Relaxed structures: Pb5S2SeTe2

In Pb5S2SeTe2 at 2 GPa, every Pb atom was replaced by Cd or Sn. Each began in the structure of Pb5S2SeTe2, and the atoms and the lattice relaxed at 2 GPa within its symmetry.

Pb5S2SeTe2 (I4mm), at 2 GPa, relaxed in vdW-DF-cx (SIESTA):
{"group": "I4mm", "cell": {"a": 4.362, "c": 30.785}, "sites": [["Pb", "2a", 0, 0, 0.1995], ["Pb", "2a", 0, 0, 0.404], ["Pb", "2a", 0, 0, 0.6063], ["Pb", "2a", 0, 0, 0.8009], ["Pb", "2a", 0, 0, 0.9932], ["S", "2a", 0, 0, 0.7012], ["S", "2a", 0, 0, 0.8976], ["Se", "2a", 0, 0, 0.5011], ["Te", "2a", 0, 0, 0.0956], ["Te", "2a", 0, 0, 0.3006]]}

Cd5S2SeTe2 (I4mm), at 2 GPa, relaxed in r2SCAN (VASP):
{"group": "I4mm", "cell": {"a": 4.045, "c": 28.806}, "sites": [["Cd", "2a", 0, 0, 0.1992], ["Cd", "2a", 0, 0, 0.4034], ["Cd", "2a", 0, 0, 0.61], ["Cd", "2a", 0, 0, 0.8035], ["Cd", "2a", 0, 0, 0.9906], ["S", "2a", 0, 0, 0.7015], ["S", "2a", 0, 0, 0.8988], ["Se", "2a", 0, 0, 0.4964], ["Te", "2a", 0, 0, 0.0965], ["Te", "2a", 0, 0, 0.3]]}

Cd5S2SeTe2 (I4mm), at 2 GPa, relaxed in PBEsol (VASP):
{"group": "I4mm", "cell": {"a": 3.997, "c": 28.479}, "sites": [["Cd", "2a", 0, 0, 0.1991], ["Cd", "2a", 0, 0, 0.4038], ["Cd", "2a", 0, 0, 0.6096], ["Cd", "2a", 0, 0, 0.8023], ["Cd", "2a", 0, 0, 0.9904], ["S", "2a", 0, 0, 0.7019], ["S", "2a", 0, 0, 0.8986], ["Se", "2a", 0, 0, 0.4977], ["Te", "2a", 0, 0, 0.0961], ["Te", "2a", 0, 0, 0.3004]]}

Cd5S2SeTe2 (I4mm), at 2 GPa, relaxed in vdW-DF-cx (SIESTA):
{"group": "I4mm", "cell": {"a": 4.033, "c": 28.679}, "sites": [["Cd", "2a", 0, 0, 0.1988], ["Cd", "2a", 0, 0, 0.404], ["Cd", "2a", 0, 0, 0.61], ["Cd", "2a", 0, 0, 0.8017], ["Cd", "2a", 0, 0, 0.9901], ["S", "2a", 0, 0, 0.7022], ["S", "2a", 0, 0, 0.8985], ["Se", "2a", 0, 0, 0.4983], ["Te", "2a", 0, 0, 0.096], ["Te", "2a", 0, 0, 0.3005]]}

Sn5S2SeTe2 (I4mm), at 2 GPa, relaxed in r2SCAN (VASP):
{"group": "I4mm", "cell": {"a": 4.265, "c": 30.586}, "sites": [["S", "2a", 0, 0, 0.6949], ["S", "2a", 0, 0, 0.8983], ["Se", "2a", 0, 0, 0.4952], ["Sn", "2a", 0, 0, 0.1993], ["Sn", "2a", 0, 0, 0.4049], ["Sn", "2a", 0, 0, 0.6089], ["Sn", "2a", 0, 0, 0.811], ["Sn", "2a", 0, 0, 0.9962], ["Te", "2a", 0, 0, 0.0946], ["Te", "2a", 0, 0, 0.2968]]}

Sn5S2SeTe2 (I4mm), at 2 GPa, relaxed in PBEsol (VASP):
{"group": "I4mm", "cell": {"a": 4.213, "c": 29.997}, "sites": [["S", "2a", 0, 0, 0.697], ["S", "2a", 0, 0, 0.8983], ["Se", "2a", 0, 0, 0.4977], ["Sn", "2a", 0, 0, 0.1987], ["Sn", "2a", 0, 0, 0.4043], ["Sn", "2a", 0, 0, 0.6081], ["Sn", "2a", 0, 0, 0.8084], ["Sn", "2a", 0, 0, 0.9944], ["Te", "2a", 0, 0, 0.0949], ["Te", "2a", 0, 0, 0.2981]]}

Sn5S2SeTe2 (I4mm), at 2 GPa, relaxed in vdW-DF-cx (SIESTA):
{"group": "I4mm", "cell": {"a": 4.273, "c": 30.232}, "sites": [["S", "2a", 0, 0, 0.6993], ["S", "2a", 0, 0, 0.8973], ["Se", "2a", 0, 0, 0.499], ["Sn", "2a", 0, 0, 0.1995], ["Sn", "2a", 0, 0, 0.4038], ["Sn", "2a", 0, 0, 0.6079], ["Sn", "2a", 0, 0, 0.8047], ["Sn", "2a", 0, 0, 0.994], ["Te", "2a", 0, 0, 0.0951], ["Te", "2a", 0, 0, 0.2993]]}
